Relaxed structures: Ta4VGe3

Films of Ta4VGe3 were cut with (100) or (101) faces. Each has the bulk's composition, and bare surfaces. Indices refer to the conventional cell of the ordered crystal (I4/mcm). The in-plane lattice was held at the bulk's, and all atoms relaxed.

Ta4VGe3 (I4/mcm), relaxed in PBEsol:
{"group": "I4/mcm", "cell": {"a": 10.01, "c": 4.98}, "sites": [["Ge", "4a", 0, 0, 0.25], ["Ge", "8h", 0.1593, 0.3407, 0.5], ["Ta", "16k", 0.0782, 0.2232, 0], ["V", "4b", 0, 0.5, 0.25]]}

The (100) surface of Ta4VGe3 (I4/mcm), 10.0 Å film, relaxed in r2SCAN:
32
Lattice="10.0584 0 0 0 5.0055 0 0 0 22.4734" pbc="T T F"
Ta 5.837 0 6.667
Ta 4.222 2.503 6.667
Ge 8.437 0 7.129
Ge 1.621 2.503 7.129
Ta 2.791 0 7.852
Ta 7.268 2.503 7.852
V 0 1.251 8.732
V 0 3.754 8.732
Ge 5.029 1.251 8.771
Ge 5.029 3.754 8.771
Ta 7.227 0 9.563
Ta 2.831 2.503 9.563
Ge 1.63 0 10.263
Ge 8.429 2.503 10.263
Ta 4.255 0 10.997
Ta 5.804 2.503 10.997
Ta 9.284 0 11.476
Ta 0.775 2.503 11.476
Ge 6.659 0 12.21
Ge 3.399 2.503 12.21
Ta 2.198 0 12.91
Ta 7.861 2.503 12.91
Ge 0 1.251 13.703
V 5.029 1.251 13.741
Ge 0 3.754 13.703
V 5.029 3.754 13.741
Ta 7.82 0 14.622
Ta 2.238 2.503 14.622
Ge 3.408 0 15.344
Ge 6.65 2.503 15.344
Ta 0.808 0 15.807
Ta 9.251 2.503 15.807

The (100) surface of Ta4VGe3 (I4/mcm), 10.0 Å film, relaxed in PBEsol:
32
Lattice="10.0095 0 0 0 4.9804 0 0 0 22.4734" pbc="T T F"
Ta 5.809 0 6.694
Ta 4.2 2.49 6.694
Ge 8.407 0 7.136
Ge 1.602 2.49 7.136
Ta 2.768 0 7.863
Ta 7.242 2.49 7.863
V 0 1.245 8.758
Ge 5.005 1.245 8.787
V 0 3.735 8.758
Ge 5.005 3.735 8.787
Ta 7.206 0 9.558
Ta 2.803 2.49 9.558
Ge 1.629 0 10.276
Ge 8.381 2.49 10.276
Ta 4.233 0 11
Ta 5.776 2.49 11
Ta 9.238 0 11.473
Ta 0.771 2.49 11.473
Ge 6.633 0 12.198
Ge 3.376 2.49 12.198
Ta 2.201 0 12.915
Ta 7.808 2.49 12.915
Ge 0 1.245 13.687
V 5.005 1.245 13.715
Ge 0 3.735 13.687
V 5.005 3.735 13.715
Ta 7.772 0 14.611
Ta 2.237 2.49 14.611
Ge 3.403 0 15.337
Ge 6.607 2.49 15.337
Ta 0.804 0 15.78
Ta 9.205 2.49 15.78

The (101) surface of Ta4VGe3 (I4/mcm), 11.1 Å film, relaxed in r2SCAN:
40
Lattice="7.5399 -0.0001 0 -0.8306 7.494 0 0 0 23.4505" pbc="T T F"
Ge 7.147 0.393 6.832
Ge 3.281 1.594 6.932
Ta 5.722 5.326 6.898
V 3.161 4.142 7.329
Ta 1.135 6.669 7.296
Ge 0.467 4.133 7.444
Ta 5.629 2.632 7.527
Ta 3.863 7.047 8.049
Ta 1.162 1.884 8.601
Ge 4.627 4.782 9.258
Ta -0.681 6.342 9.301
Ge 6.33 1.06 9.44
V 2.086 4.855 9.423
Ta 3.862 2.252 9.647
Ge 1.707 7.377 9.903
Ta 6.879 3.603 10.136
Ta 4.092 6.887 11.01
Ge 1.684 3.11 11.298
Ta 0.385 0.742 11.582
Ge 5.529 1.932 11.725
V 1.287 5.616 11.725
Ta 4.083 4.182 11.868
Ge 6.293 5.734 12.153
Ta 3.072 1.05 12.441
Ta 7.042 3.458 13.315
Ge 2.991 6.227 13.548
Ta 6.031 0.31 13.803
Ge 4.574 2.632 14.011
V 0.443 6.326 14.027
Ta 2.226 3.74 14.149
Ge 0.921 1.35 14.193
Ta 5.132 5.08 14.849
Ta 3.256 0.84 15.401
Ta 6.213 2.109 15.924
Ge -0.097 4.637 16.006
V -0.384 7.316 16.122
Ta 2.351 5.58 16.155
Ge 4.611 7.154 16.519
Ta 1.342 2.498 16.553
Ge 3.821 3.371 16.618

The (101) surface of Ta4VGe3 (I4/mcm), 11.1 Å film, relaxed in PBEsol:
40
Lattice="7.5031 0 0 -0.8265 7.4574 0 0 0 23.4505" pbc="T T F"
Ge 7.12 0.403 6.845
Ta 5.684 5.302 6.907
Ge 3.256 1.59 6.956
Ta 1.134 6.641 7.318
V 3.143 4.123 7.358
Ta 5.601 2.625 7.541
Ge 0.46 4.114 7.484
Ta 3.849 7.011 8.061
Ta 1.154 1.871 8.63
Ge 4.605 4.758 9.27
Ta -0.677 6.308 9.309
Ge 6.297 1.056 9.446
V 2.076 4.828 9.439
Ta 3.838 2.243 9.657
Ge 1.7 7.34 9.918
Ta 6.844 3.592 10.158
Ta 4.073 6.85 11.01
Ge 1.678 3.095 11.305
Ta 0.384 0.739 11.579
Ge 5.497 1.917 11.725
V 1.277 5.584 11.725
Ta 4.063 4.163 11.872
Ge 6.262 5.709 12.145
Ta 3.054 1.045 12.441
Ta 7.014 3.441 13.292
Ge 2.976 6.198 13.533
Ta 6.003 0.304 13.793
Ge 4.553 2.617 14.005
V 0.438 6.295 14.012
Ta 2.212 3.722 14.141
Ge 0.916 1.344 14.181
Ta 5.103 5.053 14.82
Ta 3.238 0.84 15.389
Ta 6.189 2.098 15.91
Ge -0.094 4.61 15.966
Ta 2.343 5.559 16.132
V -0.38 7.277 16.092
Ta 1.337 2.476 16.543
Ge 4.592 7.111 16.495
Ge 3.814 3.364 16.605
